Relaxed structures: Ba2SrMn2O8

In Ba2SrMn2O8, a fraction x of the Mn atoms was replaced by Re. Every composition used one cell of 13 atoms with 2 of these sites, and the atoms and the lattice relaxed.

Ba2SrMn2O8 (R-3m), spin-polarized, relaxed in r2SCAN:
{"group": "R-3m", "cell": {"a": 5.668, "c": 21.12}, "sites": [["Ba", "6c", 0, 0, 0.2056], ["Mn", "6c", 0, 0, 0.404], ["O", "6c", 0, 0, 0.3254], ["O", "18h", 0.0078, 0.5039, 0.236], ["Sr", "3a", 0, 0, 0]]}

Ba2SrMnReO8 (R3m), spin-polarized, unstable to distortion according to a learned potential, relaxed in PBEsol:
{"group": "R3m", "cell": {"a": 5.759, "c": 21.027}, "sites": [["Ba", "3a", 0, 0, 0.2003], ["Ba", "3a", 0, 0, 0.7955], ["Mn", "3a", 0, 0, 0.4032], ["O", "3a", 0, 0, 0.3219], ["O", "3a", 0, 0, 0.6792], ["O", "9b", 0.1685, 0.337, 0.0981], ["O", "9b", 0.1716, 0.3432, 0.5671], ["Re", "3a", 0, 0, 0.5949], ["Sr", "3a", 0, 0, 0.0094]]}

Ba2SrMnReO8 (R3m), spin-polarized, unstable to distortion according to a learned potential, relaxed in HISS:
{"group": "R3m", "cell": {"a": 5.822, "c": 20.938}, "sites": [["Ba", "3a", 0, 0, 0.2017], ["Ba", "3a", 0, 0, 0.7981], ["Mn", "3a", 0, 0, 0.5968], ["O", "3a", 0, 0, 0.3183], ["O", "3a", 0, 0, 0.6757], ["O", "9b", 0.0097, 0.5048, 0.7652], ["O", "9b", 0.019, 0.5095, 0.237], ["Re", "3a", 0, 0, 0.4035], ["Sr", "3a", 0, 0, 0.9994]]}

Ba2SrMnReO8 (R3m), spin-polarized, unstable to distortion according to a learned potential, relaxed in HSE06:
{"group": "R3m", "cell": {"a": 5.85, "c": 21.016}, "sites": [["Ba", "3a", 0, 0, 0.2023], ["Ba", "3a", 0, 0, 0.7972], ["Mn", "3a", 0, 0, 0.5967], ["O", "3a", 0, 0, 0.3185], ["O", "3a", 0, 0, 0.6758], ["O", "9b", 0.0102, 0.5051, 0.7652], ["O", "9b", 0.0182, 0.5091, 0.2369], ["Re", "3a", 0, 0, 0.4038], ["Sr", "3a", 0, 0, 0.9993]]}

Ba2SrRe2O8 (R-3m), spin-polarized, not the ground state, unstable to distortion according to a learned potential, relaxed in PBEsol:
{"group": "R-3m", "cell": {"a": 5.91, "c": 20.97}, "sites": [["Ba", "6c", 0, 0, 0.1995], ["O", "6c", 0, 0, 0.317], ["O", "18h", 0.0086, 0.5043, 0.7651], ["Re", "6c", 0, 0, 0.4035], ["Sr", "3a", 0, 0, 0]]}

Ba2SrRe2O8 (R-3m), spin-polarized, not the ground state, unstable to distortion according to a learned potential, relaxed in HSE06:
{"group": "R-3m", "cell": {"a": 6.007, "c": 20.956}, "sites": [["Ba", "6c", 0, 0, 0.1987], ["O", "6c", 0, 0, 0.3169], ["O", "18h", 0.0028, 0.5014, 0.7643], ["Re", "6c", 0, 0, 0.4031], ["Sr", "3a", 0, 0, 0]]}
